Relaxed structures: Pt5NiGe3

One point defect at a time was put into Pt5NiGe3: Pt-on-Ge antisite (next to 1 Ni and 8 Pt); Ge vacancy (next to 2 Ni and 7 Pt); Ge-on-Pt antisite (site 3 of 3). The perfect cell has 27 atoms. Its lattice was held, and the atoms relaxed.

Pt5NiGe3 (Cm), relaxed in r2SCAN:
{"group": "Cm", "cell": {"a": 6.523, "b": 11.523, "c": 3.576, "beta": 90.0}, "sites": [["Ge", "2a", 0.4979, 0.5, 0.5], ["Ge", "4b", 0.4916, 0.1577, 0.0004], ["Ni", "2a", 0.2565, 0, 0.9993], ["Pt", "2a", 0.1037, 0.5, 0.5002], ["Pt", "4b", 0.2159, 0.1782, 0.4999], ["Pt", "4b", 0.3635, 0.3583, 0]]}

Pt5NiGe3 (Cm), relaxed in PBEsol:
{"group": "Cm", "cell": {"a": 6.534, "b": 11.522, "c": 3.507, "beta": 90.0}, "sites": [["Ge", "2a", 0.0016, 0, 0.5001], ["Ge", "4b", 0.4923, 0.1587, 0.0003], ["Ni", "2a", 0.2625, 0, 0.9995], ["Pt", "2a", 0.1042, 0.5, 0.5], ["Pt", "4b", 0.2102, 0.1813, 0.4999], ["Pt", "4b", 0.3634, 0.359, 0.0001]]}

A neutral Pt-on-Ge antisite (next to 1 Ni and 8 Pt) in Pt5NiGe3 (Cm), 27-atom cell, relaxed in r2SCAN (doubtful: a reported test of magnetic order or of stability may not show what is said of it):
27
Lattice="3.5764 0 -6.5226 -3.5764 5.7616 -3.2613 3.5764 5.7616 3.2613" pbc="T T T"
Pt 1.755 6.042 -7.193
Ge 2.705 3.845 -6.455
Ge 3.526 7.787 -6.427
Pt 0.143 3.809 -6.338
Ge 0.041 7.619 -6.345
Pt 3.357 10.158 -5.665
Pt 3.489 1.643 -5.566
Ni 3.428 5.742 -5.141
Ni 0.021 5.776 -4.715
Pt 5.458 7.729 -4.713
Pt 1.849 7.866 -4.576
Pt 1.818 3.547 -4.181
Ge 5.247 5.27 -3.835
Ge 0.091 1.884 -3.317
Ge -1.858 5.779 -3.206
Ge 1.839 5.808 -3.148
Ge 0.65 9.624 -3.107
Pt 3.912 6.977 -2.504
Pt -0.073 7.423 -2.381
Pt 3.653 4.176 -2.209
Pt 0.029 4.284 -2.167
Pt 1.729 2.019 -1.444
Pt 1.823 9.252 -0.964
Pt 1.775 6.164 -0.657
Pt 5.496 5.844 -0.512
Pt 1.68 3.825 0.671
Ni 3.639 5.673 1.517

A neutral Pt-on-Ge antisite (next to 1 Ni and 8 Pt) in Pt5NiGe3 (Cm), 27-atom cell, relaxed in PBEsol (doubtful: a reported test of magnetic order or of stability may not show what is said of it):
27
Lattice="3.5073 0 -6.5341 -3.5073 5.7612 -3.267 3.5073 5.7612 3.267" pbc="T T T"
Pt 1.681 6.01 -7.24
Ge 2.674 3.841 -6.488
Ge 3.408 7.767 -6.474
Ge 0.049 7.669 -6.392
Pt 0.11 3.8 -6.344
Pt 3.313 10.13 -5.673
Pt 3.38 1.609 -5.624
Ni 3.334 5.751 -5.168
Ni 0.067 5.805 -4.78
Pt 5.305 7.753 -4.756
Pt 1.813 7.898 -4.569
Pt 1.795 3.555 -4.206
Ge 5.128 5.301 -3.807
Ge 0.109 1.861 -3.292
Ge -1.795 5.76 -3.257
Ge 1.82 5.827 -3.165
Ge 0.645 9.629 -3.081
Pt 3.867 7.006 -2.469
Pt -0.071 7.405 -2.387
Pt 3.548 4.199 -2.163
Pt 0.047 4.29 -2.183
Pt 1.715 2.062 -1.413
Pt 1.808 9.198 -0.948
Pt 1.741 6.099 -0.646
Pt 5.416 5.834 -0.506
Pt 1.642 3.803 0.753
Ni 3.568 5.692 1.534

A neutral Ge vacancy (next to 2 Ni and 7 Pt) in Pt5NiGe3 (Cm), 27-atom cell, relaxed in r2SCAN:
26
Lattice="3.5764 0 -6.5226 -3.5764 5.7616 -3.2613 3.5764 5.7616 3.2613" pbc="T T T"
Pt 1.766 5.762 -7.033
Ge -0.012 3.927 -6.522
Ge 3.61 3.879 -6.482
Ge -0.012 7.596 -6.522
Ge 3.61 7.644 -6.482
Pt 3.85 1.525 -5.684
Pt 3.85 9.998 -5.684
Ni 3.6 5.762 -4.88
Ni -0.112 5.762 -4.815
Pt 1.778 3.769 -4.718
Pt 1.778 7.754 -4.718
Pt 5.398 3.751 -4.639
Pt 5.398 7.772 -4.639
Ge 1.682 5.762 -3.19
Ge 5.491 5.762 -3.181
Pt 3.576 4.159 -2.371
Pt -0.276 4.264 -2.393
Pt -0.276 7.259 -2.393
Pt 3.576 7.364 -2.371
Pt 1.78 1.986 -1.503
Pt 1.78 9.537 -1.503
Pt 1.771 5.762 -0.659
Pt 5.387 5.762 -0.658
Ge 3.549 3.865 0.052
Ge 3.549 7.658 0.052
Ni 3.647 5.762 1.625

A neutral Ge vacancy (next to 2 Ni and 7 Pt) in Pt5NiGe3 (Cm), 27-atom cell, relaxed in PBEsol:
26
Lattice="3.5073 0 -6.5341 -3.5073 5.7612 -3.267 3.5073 5.7612 3.267" pbc="T T T"
Pt 1.755 5.761 -6.976
Ge -0.072 3.929 -6.494
Ge -0.072 7.593 -6.494
Pt 3.806 1.496 -5.627
Pt 3.806 10.027 -5.627
Ni 3.59 5.761 -4.936
Ni -0.243 5.761 -4.833
Pt 1.76 3.737 -4.738
Pt 1.76 7.785 -4.738
Pt 5.347 3.695 -4.571
Pt 5.347 7.827 -4.571
Ge 1.641 5.761 -3.277
Ge 5.427 5.761 -3.221
Pt 3.507 4.181 -2.408
Pt -0.283 4.287 -2.42
Pt -0.283 7.236 -2.42
Pt 3.507 7.342 -2.408
Pt 1.671 2.124 -1.441
Pt 1.671 9.398 -1.441
Pt 1.736 5.761 -0.698
Pt 5.274 5.761 -0.687
Ge 0.094 3.855 0.034
Ge 3.469 3.851 0.017
Ge 0.094 7.668 0.034
Ge 3.469 7.671 0.017
Ni 3.601 5.761 1.52

A neutral Ge-on-Pt antisite (site 3 of 3) in Pt5NiGe3 (Cm), 27-atom cell, relaxed in r2SCAN (doubtful: a reported test of magnetic order or of stability may not show what is said of it):
27
Lattice="3.5764 0 -6.5226 -3.5764 5.7616 -3.2613 3.5764 5.7616 3.2613" pbc="T T T"
Pt 1.332 6.296 -7.215
Ge 3.111 4.561 -6.743
Ge 3.584 7.567 -6.417
Ge -0.076 3.894 -6.301
Ge 3.501 2.002 -5.508
Pt 3.75 9.776 -5.453
Ni -0.083 5.714 -4.838
Ni 3.635 5.852 -4.807
Pt 1.901 3.7 -4.695
Pt 1.755 7.845 -4.686
Pt 5.688 7.629 -4.398
Ge 5.61 5.284 -3.523
Ge 1.76 5.831 -3.283
Ge 0.395 9.595 -3.33
Ge -1.693 5.512 -3.092
Ge 3.16 1.998 -2.778
Pt 0.203 3.929 -2.478
Pt 3.663 4.34 -2.433
Pt 3.754 7.316 -2.411
Pt -0.158 7.409 -2.334
Pt 1.805 9.177 -1.226
Pt 1.447 1.887 -1.033
Pt 1.687 5.939 -0.834
Pt 5.566 5.803 -0.736
Ge 3.578 7.346 0.04
Pt 1.695 3.862 0.959
Ni 3.804 5.501 1.496

A neutral Ge-on-Pt antisite (site 3 of 3) in Pt5NiGe3 (Cm), 27-atom cell, relaxed in PBEsol (doubtful: a reported test of magnetic order or of stability may not show what is said of it):
27
Lattice="3.5073 0 -6.5341 -3.5073 5.7612 -3.267 3.5073 5.7612 3.267" pbc="T T T"
Pt 1.349 6.28 -7.152
Ge 3.059 4.478 -6.768
Ge 3.568 7.56 -6.423
Ge -0.096 3.897 -6.337
Ge 3.395 1.909 -5.468
Pt 3.662 9.785 -5.477
Ni -0.113 5.704 -4.859
Ni 3.551 5.858 -4.847
Pt 1.874 3.686 -4.708
Pt 1.724 7.868 -4.67
Pt 5.547 7.743 -4.477
Ge 5.531 5.403 -3.541
Ge 0.311 9.6 -3.367
Ge 1.724 5.834 -3.3
Ge -1.647 5.517 -3.063
Ge 3.055 1.994 -2.742
Pt 0.248 3.912 -2.495
Pt 3.626 4.327 -2.489
Pt 3.685 7.321 -2.444
Pt -0.122 7.399 -2.313
Pt 1.765 9.194 -1.226
Pt 1.394 1.9 -0.95
Pt 1.695 5.839 -0.829
Pt 5.47 5.817 -0.784
Ge 3.504 7.366 -0.002
Pt 1.624 3.823 1.09
Ni 3.75 5.54 1.429
